Relaxed structures: In2SbAs

The Sb and As atoms of In2SbAs were arranged in different patterns on the sites that they share. All patterns used one cell of 16 atoms with 8 of these sites, and the atoms and the lattice relaxed.

In2SbAs (Ima2), relaxed in PBEsol (GPAW):
{"group": "Ima2", "cell": {"a": 8.888, "b": 8.9, "c": 12.582}, "sites": [["As", "4a", 0, 0, 0.9998], ["As", "4b", 0.25, 0.7479, 0.2497], ["In", "4b", 0.25, 0.5068, 0.3796], ["In", "4b", 0.25, 0.51, 0.8699], ["In", "8c", 0.008, 0.7407, 0.625], ["Sb", "4a", 0, 0, 0.5007], ["Sb", "4b", 0.25, 0.2499, 0.7502]]}

In2SbAs (F-43m), relaxed in PBEsol (GPAW):
{"group": "F-43m", "cell": {"a": 12.582}, "sites": [["As", "16e", 0.1248, 0.1248, 0.1248], ["In", "4a", 0, 0, 0], ["In", "4b", 0, 0, 0.5], ["In", "24g", 0.0094, 0.25, 0.25], ["Sb", "16e", 0.1258, 0.1258, 0.6258]]}
